Relaxed structures: TiTaNbAl9

The amount of In in TiTaNbAl9 was varied, by putting it in place of one Al atom (next to 8 Al, 2 Ta and 2 Ti) in cells of 36 and 12 atoms. In each cell the atoms and the lattice relaxed.

In substituting for Al (next to 8 Al, 2 Ta and 2 Ti) in TiTaNbAl9 (Fmm2), 3.7% In, relaxed in r2SCAN (VASP):
36
Lattice="0 8.5945 -0.0057 -8.1426 -4.2973 0.0029 0 4.2919 8.1456" pbc="T T T"
Ti -5.414 0.026 0.015
Al -2.741 -0.001 0.003
Al -8.134 0.05 0.008
Al -5.416 4.237 0.012
Nb -2.707 4.296 -0.003
Ta -0.025 8.566 0.012
Al -1.35 2.149 1.35
Al -4.085 6.441 1.347
Al -6.786 -2.155 1.413
Al -6.787 2.148 1.351
Al -4.068 2.144 1.366
Al -1.366 6.446 1.362
Al -5.423 -0.002 2.716
Al -8.126 4.295 2.713
Ti -5.43 4.295 2.713
Al -2.741 4.295 2.713
Ta -0.008 4.295 2.713
Nb -2.708 8.593 2.71
Al -6.786 2.152 4.019
Al -4.085 2.15 4.079
Al -1.366 2.145 4.064
Al -6.787 6.443 4.075
Al -4.068 6.447 4.06
Al -1.35 6.442 4.077
Al -8.134 -0.054 5.424
Nb -2.707 4.295 5.43
Al -5.416 4.354 5.414
Ti -5.414 8.565 5.412
Al -2.741 8.592 5.423
Ta -0.025 8.62 5.409
In -6.758 2.144 6.789
Al -4.012 2.144 6.789
Al -6.782 6.441 6.786
Al -4.078 6.441 6.786
Al -1.398 6.441 6.786
Al -1.346 10.739 6.783

In substituting for Al (next to 8 Al, 2 Ta and 2 Ti) in TiTaNbAl9 (Fmm2), 3.7% In, relaxed in PBE (VASP):
36
Lattice="0 8.6575 -0.0057 -8.1909 -4.3287 0.0028 0 4.3234 8.1936" pbc="T T T"
Al -8.181 0.048 0.008
Ti -5.445 0.027 0.015
Al -2.759 0 0.003
Al -5.447 4.272 0.013
Nb -2.723 4.327 -0.003
Ta -0.027 8.627 0.013
Al -6.825 -2.171 1.424
Al -6.826 2.163 1.357
Al -4.093 2.159 1.374
Al -1.359 2.165 1.357
Al -4.109 6.488 1.355
Al -1.375 6.493 1.371
Al -5.454 -0.002 2.732
Al -8.173 4.327 2.729
Ti -5.462 4.327 2.729
Al -2.759 4.327 2.729
Ta -0.009 4.327 2.729
Nb -2.724 8.656 2.726
Al -6.825 2.167 4.04
Al -4.109 2.166 4.104
Al -1.375 2.161 4.088
Al -6.826 6.491 4.101
Al -4.093 6.495 4.085
Al -1.359 6.489 4.101
Al -5.447 4.382 5.446
Ti -5.445 8.627 5.443
Ta -0.027 8.684 5.44
Al -8.181 -0.051 5.456
Nb -2.723 4.327 5.462
Al -2.759 8.654 5.455
In -6.797 2.16 6.829
Al -4.033 2.16 6.829
Al -6.821 6.489 6.826
Al -4.104 6.489 6.826
Al -1.409 6.489 6.826
Al -1.353 10.817 6.823

In substituting for Al (next to 8 Al, 2 Ta and 2 Ti) in TiTaNbAl9 (Fmm2), 11.1% In, relaxed in r2SCAN (VASP):
12
Lattice="0 4.3458 -2.7406 0 4.3348 2.723 8.2006 0.0055 -2.7318" pbc="T T T"
Al 2.759 4.346 -2.741
Nb 5.472 4.346 -2.741
Al 8.188 4.346 -2.741
In 1.389 2.173 -1.37
Al 4.175 2.173 -1.37
Al 6.854 2.173 -1.37
Al 1.361 6.513 -1.379
Al 4.078 6.513 -1.379
Al 6.772 6.513 -1.379
Ti 2.765 4.34 -0.009
Al 5.439 4.34 -0.009
Ta 8.153 4.34 -0.009

In substituting for Al (next to 8 Al, 2 Ta and 2 Ti) in TiTaNbAl9 (Fmm2), 11.1% In, relaxed in PBE (VASP):
12
Lattice="0 4.3774 -2.7577 0 4.3663 2.74 8.25 0.0056 -2.7488" pbc="T T T"
Al 2.777 4.377 -2.758
Nb 5.505 4.377 -2.758
Al 8.238 4.377 -2.758
In 1.399 2.189 -1.379
Al 4.203 2.189 -1.379
Al 6.897 2.189 -1.379
Al 1.371 6.561 -1.388
Al 4.1 6.561 -1.388
Al 6.81 6.561 -1.388
Ti 2.782 4.372 -0.009
Al 5.469 4.372 -0.009
Ta 8.2 4.372 -0.009
